Relaxed structures from a DFT study of P on Ga's site in GaAs (F-43m)

They can include metastable forms, forms that only their symmetry keeps from distorting, and reference structures, such as a clean host or a free molecule. Many lattices were held, and may come from another functional.

A supercell with the defect (32 As, 31 Ga and 1 P atoms, charge +1, net moment 1 μB), relaxed in r2SCAN:
64
Lattice="0 11.3437 0 -11.3437 0 0 0 0 11.3437" pbc="T T T"
Ga -2.846 2.844 0.031
Ga -5.672 5.67 0
Ga 0 5.67 0
Ga -8.498 8.495 0.032
Ga -5.672 11.342 0
P 0 11.342 0
As -9.926 1.416 1.417
As -4.265 1.418 1.42
As -7.096 4.246 1.419
As -1.42 4.263 1.42
As -9.924 7.077 1.42
As -4.248 7.094 1.419
As -7.079 9.921 1.42
As -1.418 9.924 1.417
Ga -2.846 0.03 2.846
Ga -5.677 2.839 2.84
Ga -0.032 2.844 2.846
Ga -8.503 5.665 2.841
Ga -2.841 5.674 2.841
Ga -11.312 8.495 2.846
Ga -5.668 8.501 2.841
Ga -8.498 11.31 2.846
As -7.096 1.418 4.248
As -9.924 4.246 4.248
As -1.42 7.093 4.248
As -4.248 9.922 4.248
As -1.42 1.418 4.265
As -4.255 4.253 4.255
As -7.089 7.086 4.255
As -9.924 9.921 4.265
Ga -8.503 2.839 5.667
Ga -2.841 2.839 5.676
Ga -5.672 5.67 5.671
Ga 0 5.67 5.672
Ga -8.503 8.501 5.676
Ga -2.841 8.501 5.667
Ga -5.672 11.342 5.671
Ga 0 11.342 5.672
As -9.924 1.418 7.078
As -4.248 1.418 7.095
As -1.42 4.246 7.095
As -7.089 4.253 7.088
As -9.924 7.094 7.095
As -4.256 7.086 7.088
As -7.096 9.922 7.095
As -1.42 9.921 7.078
Ga -8.498 0.03 8.497
Ga -11.312 2.844 8.497
Ga -5.668 2.839 8.502
Ga -8.503 5.674 8.502
Ga -2.841 5.665 8.502
Ga -5.677 8.501 8.502
Ga -0.032 8.495 8.497
Ga -2.847 11.31 8.497
As -7.079 1.418 9.923
As -1.418 1.416 9.925
As -4.249 4.246 9.924
As -9.924 4.263 9.923
As -7.096 7.094 9.924
As -1.42 7.077 9.923
As -9.926 9.924 9.926
As -4.265 9.921 9.923
Ga -8.498 2.844 11.312
Ga -2.846 8.495 11.311

A supercell with the defect (108 As, 107 Ga and 1 P atoms, charge +1, net moment 1 μB), relaxed in r2SCAN:
216
Lattice="0 17.0155 0 -17.0155 0 0 0 0 17.0155" pbc="T T T"
Ga -11.333 -0.001 0.001
Ga -5.688 0.001 -0.001
Ga -8.509 2.838 0.001
Ga -2.86 2.857 0.032
Ga -5.674 5.675 0.001
Ga -0.001 5.683 0.001
Ga -14.177 8.506 0.001
Ga -8.506 8.51 -0.001
Ga -2.838 8.507 0
Ga -11.341 11.342 0.001
Ga 0.001 11.328 -0.001
Ga -14.158 14.155 0.032
Ga -8.509 14.177 0
As -9.924 1.418 1.42
As -4.274 1.425 1.419
As -12.771 4.245 1.422
As -7.094 4.257 1.418
As -1.422 4.267 1.422
As -15.597 7.091 1.42
As -9.927 7.088 1.417
As -4.257 7.092 1.419
As -12.758 9.922 1.418
As -7.084 9.932 1.416
As -1.419 9.921 1.419
As -15.59 12.741 1.419
As -9.924 12.759 1.419
As -4.236 12.78 1.414
As -12.748 15.594 1.422
As -7.094 15.597 1.419
As -1.391 15.624 1.391
As -15.596 1.419 1.456
Ga -8.509 0 2.839
Ga -2.837 0.05 2.837
Ga -11.34 2.836 2.836
Ga -5.686 2.847 2.846
Ga -14.179 5.675 2.836
Ga -8.509 5.676 2.837
Ga -2.845 5.682 2.845
Ga -11.34 8.507 2.837
Ga -5.672 8.513 2.836
Ga 0 8.507 2.839
Ga -14.168 11.33 2.847
Ga -8.503 11.344 2.836
Ga -2.831 11.346 2.831
Ga -16.966 14.178 2.837
Ga -11.333 14.171 2.845
Ga -5.669 14.184 2.831
Ga -0.032 2.857 2.86
Ga -14.158 16.983 2.86
As -1.414 12.78 4.236
As -4.236 15.601 4.236
As -12.762 1.422 4.255
As -7.094 1.418 4.257
As -1.419 1.425 4.274
As -15.593 4.254 4.255
As -9.926 4.255 4.254
As -4.258 4.257 4.258
As -12.761 7.089 4.254
As -7.09 7.093 4.253
As -1.419 7.092 4.257
As -15.597 9.922 4.257
As -9.922 9.926 4.253
As -4.251 9.932 4.251
As -12.758 12.757 4.258
As -7.084 12.765 4.251
As -15.59 15.597 4.274
As -9.924 15.597 4.257
Ga -11.341 -0.001 5.674
Ga -5.664 0.005 5.664
Ga 0.001 0.001 5.688
Ga -14.179 2.836 5.677
Ga -8.51 2.838 5.676
Ga -2.847 2.847 5.686
Ga -11.343 5.673 5.673
Ga -5.675 5.678 5.675
Ga -0.001 5.675 5.674
Ga -14.178 8.505 5.676
Ga -8.507 8.509 5.673
Ga -2.836 8.513 5.672
Ga -11.338 11.34 5.675
Ga -5.67 11.346 5.67
Ga -17.011 11.351 5.664
Ga -14.168 14.169 5.686
Ga -8.503 14.179 5.672
Ga -2.831 14.184 5.669
As -15.596 1.42 7.095
As -9.928 1.418 7.092
As -4.257 1.418 7.094
As -12.762 4.254 7.091
As -7.091 4.256 7.091
As -1.418 4.257 7.094
As -15.597 7.088 7.092
As -9.925 7.09 7.09
As -4.253 7.093 7.09
As -12.76 9.924 7.091
As -7.088 9.927 7.088
As -1.416 9.932 7.084
As -15.597 12.759 7.094
As -9.922 12.762 7.09
As -4.251 12.765 7.084
As -12.758 15.598 7.094
As -7.084 15.599 7.084
As -1.419 15.597 7.094
Ga -14.177 -0.001 8.509
Ga -8.506 0.001 8.506
Ga -2.838 0 8.509
Ga -11.343 2.837 8.509
Ga -5.676 2.838 8.51
Ga -0.001 2.838 8.509
Ga -14.179 5.672 8.509
Ga -8.509 5.673 8.509
Ga -2.837 5.676 8.509
Ga -11.342 8.507 8.509
Ga -5.673 8.509 8.507
Ga 0.001 8.51 8.506
Ga -14.178 11.34 8.51
Ga -8.507 11.343 8.507
Ga -2.836 11.344 8.503
Ga -11.34 14.178 8.509
Ga -5.672 14.179 8.503
Ga 0 14.177 8.509
As -12.763 1.417 9.927
As -7.092 1.418 9.928
As -1.42 1.418 9.924
As -15.598 4.253 9.927
As -9.926 4.254 9.926
As -4.254 4.255 9.926
As -12.762 7.089 9.926
As -7.09 7.09 9.925
As -1.417 7.088 9.927
As -15.597 9.924 9.928
As -9.925 9.926 9.925
As -4.253 9.926 9.922
As -12.761 12.761 9.926
As -7.09 12.762 9.922
As -1.419 12.759 9.924
As -15.597 15.596 9.924
As -9.927 15.598 9.927
As -4.257 15.597 9.924
Ga -11.347 0.002 11.347
Ga -5.674 -0.001 11.341
Ga -0.001 -0.001 11.333
Ga -14.175 2.84 11.34
Ga -8.509 2.837 11.343
Ga -2.836 2.836 11.34
Ga -17.014 5.669 11.347
Ga -11.342 5.673 11.342
Ga -5.673 5.673 11.343
Ga -14.179 8.506 11.343
Ga -8.509 8.507 11.342
Ga -2.837 8.507 11.34
Ga -11.343 11.342 11.343
Ga -5.675 11.34 11.338
Ga -0.001 11.342 11.341
Ga -14.179 14.179 11.34
Ga -8.509 14.178 11.34
Ga -2.845 14.171 11.333
As -1.422 15.594 12.748
As -15.601 1.415 12.756
As -9.927 1.417 12.763
As -4.255 1.422 12.762
As -1.422 4.245 12.771
As -12.762 4.254 12.762
As -7.091 4.254 12.762
As -15.598 7.088 12.763
As -9.926 7.089 12.762
As -4.254 7.089 12.761
As -12.762 9.924 12.762
As -7.091 9.924 12.76
As -1.418 9.922 12.758
As -15.593 12.761 12.762
As -9.926 12.761 12.761
As -4.258 12.757 12.758
As -12.771 15.594 12.771
As -7.094 15.598 12.758
Ga -14.177 0.02 14.177
Ga -8.509 -0.001 14.177
Ga -16.995 2.838 14.177
Ga -11.34 2.84 14.175
Ga -5.677 2.836 14.179
Ga -14.175 5.675 14.175
Ga -8.509 5.672 14.179
Ga -2.836 5.675 14.179
Ga -11.343 8.506 14.179
Ga -5.676 8.505 14.178
Ga -0.001 8.506 14.177
Ga -14.179 11.339 14.179
Ga -8.51 11.34 14.178
Ga -2.847 11.33 14.168
Ga -11.34 14.179 14.179
Ga -5.686 14.169 14.168
Ga -0.032 14.155 14.158
Ga -2.86 16.983 14.158
As -12.756 1.415 15.601
As -7.095 1.42 15.596
As -1.456 1.419 15.596
As -15.601 4.259 15.601
As -9.927 4.253 15.598
As -4.255 4.254 15.593
As -12.763 7.088 15.598
As -7.092 7.088 15.597
As -1.42 7.091 15.597
As -15.596 9.921 15.596
As -9.928 9.924 15.597
As -4.257 9.922 15.597
As -1.419 12.741 15.59
As -12.762 12.761 15.593
As -7.094 12.759 15.597
As -15.596 15.56 15.596
As -9.924 15.596 15.597
As -4.274 15.597 15.59
P -17.007 0.009 17.007
Ga -14.177 2.838 16.995
Ga -11.347 5.669 17.014
Ga -5.664 11.351 17.011
Ga -2.837 14.178 16.966

A supercell with the defect (32 As, 31 Ga and 1 P atoms, charge +1, net moment 1 μB), relaxed in HSE06 with r2SCAN's correction to the forces for the k-mesh:
64
Lattice="0 11.3332 0 -11.3332 0 0 0 0 11.3332" pbc="T T T"
Ga -5.667 0 0
Ga -2.844 2.843 0.032
Ga -5.667 5.667 0.001
Ga 0 5.666 0
Ga -8.49 8.489 0.033
As -9.921 1.412 1.415
As -4.261 1.419 1.418
As -7.089 4.244 1.418
As -1.418 4.261 1.418
As -9.914 7.072 1.419
As -4.242 7.091 1.417
As -7.072 9.915 1.419
As -1.408 9.925 1.408
Ga -2.841 0.032 2.841
Ga -5.671 2.838 2.839
Ga -0.032 2.843 2.844
Ga -8.495 5.662 2.839
Ga -2.838 5.671 2.838
Ga -11.301 8.492 2.841
Ga -5.662 8.495 2.838
Ga -8.49 11.301 2.845
As -7.089 1.419 4.244
As -9.914 4.245 4.244
As -1.417 7.091 4.242
As -4.242 9.916 4.242
As -1.418 1.419 4.261
As -4.251 4.252 4.251
As -7.081 7.082 4.251
As -9.914 9.915 4.261
Ga 0 0 5.667
Ga -8.496 2.837 5.663
Ga -2.839 2.838 5.671
Ga -5.667 5.666 5.667
Ga -0.001 5.667 5.667
Ga -8.495 8.495 5.671
Ga -2.838 8.495 5.662
Ga -5.667 11.332 5.667
As -9.915 1.418 7.073
As -4.244 1.419 7.089
As -1.418 4.244 7.089
As -7.082 4.251 7.082
As -9.914 7.089 7.089
As -4.251 7.082 7.081
As -7.089 9.916 7.089
As -1.419 9.915 7.072
Ga -8.492 0.029 8.492
Ga -11.304 2.842 8.491
Ga -5.663 2.837 8.496
Ga -8.496 5.67 8.496
Ga -2.839 5.662 8.495
Ga -5.671 8.495 8.495
Ga -0.033 8.489 8.49
Ga -2.845 11.301 8.49
As -7.073 1.418 9.915
As -1.415 1.412 9.921
As -4.244 4.245 9.914
As -9.915 4.26 9.915
As -7.089 7.089 9.914
As -1.419 7.072 9.914
As -9.921 9.918 9.921
As -4.261 9.915 9.914
P -11.331 0.002 11.331
Ga -8.491 2.842 11.304
Ga -2.841 8.492 11.301

A supercell with the defect (32 As, 31 Ga and 1 P atoms, charge +1, net moment 1 μB), relaxed in PBEsol with r2SCAN's correction to the forces for the k-mesh:
64
Lattice="0 11.3667 0 -11.3667 0 0 0 0 11.3667" pbc="T T T"
Ga -5.682 0.001 -0.001
Ga -2.846 2.848 0.034
Ga 0.001 5.685 -0.001
Ga -8.519 8.521 0.034
P -0.003 11.364 0.003
As -9.957 1.41 1.403
As -4.273 1.423 1.423
As -7.112 4.255 1.423
As -1.422 4.278 1.422
As -9.943 7.093 1.423
As -4.258 7.109 1.423
As -7.089 9.945 1.422
As -1.421 9.946 1.421
Ga -5.689 2.845 2.847
Ga -0.034 2.848 2.846
Ga -8.521 5.678 2.847
Ga -2.848 5.687 2.848
Ga -5.679 8.518 2.848
Ga -8.519 11.333 2.846
Ga -2.852 0.031 2.852
Ga -11.336 8.515 2.852
As -7.113 1.421 4.253
As -1.423 1.423 4.273
As -9.945 4.254 4.253
As -4.264 4.262 4.264
As -7.104 7.102 4.264
As -1.423 7.109 4.258
As -9.943 9.944 4.274
As -4.258 9.944 4.258
Ga -5.684 0.001 5.684
Ga 0.001 0.001 5.682
Ga -8.518 2.848 5.676
Ga -2.847 2.845 5.689
Ga -11.365 5.683 5.684
Ga -5.683 5.683 5.683
Ga -8.521 8.52 5.689
Ga -2.848 8.518 5.679
As -9.941 1.425 7.089
As -4.253 1.421 7.113
As -7.102 4.264 7.102
As -1.423 4.255 7.112
As -9.945 7.113 7.113
As -4.264 7.102 7.104
As -7.112 9.944 7.112
As -1.422 9.945 7.089
Ga -8.516 0.036 8.516
Ga -5.676 2.848 8.518
Ga -11.331 2.851 8.516
Ga -8.518 5.691 8.518
Ga -2.847 5.678 8.521
Ga -5.689 8.52 8.521
Ga -0.034 8.521 8.519
Ga -2.846 11.333 8.519
As -7.089 1.425 9.941
As -9.941 4.278 9.941
As -4.253 4.254 9.945
As -7.113 7.113 9.945
As -1.423 7.093 9.943
As -4.274 9.944 9.943
As -1.403 1.41 9.957
As -9.957 9.963 9.957
Ga -8.516 2.851 11.331
Ga -2.852 8.515 11.336
Ga -5.684 5.683 11.365
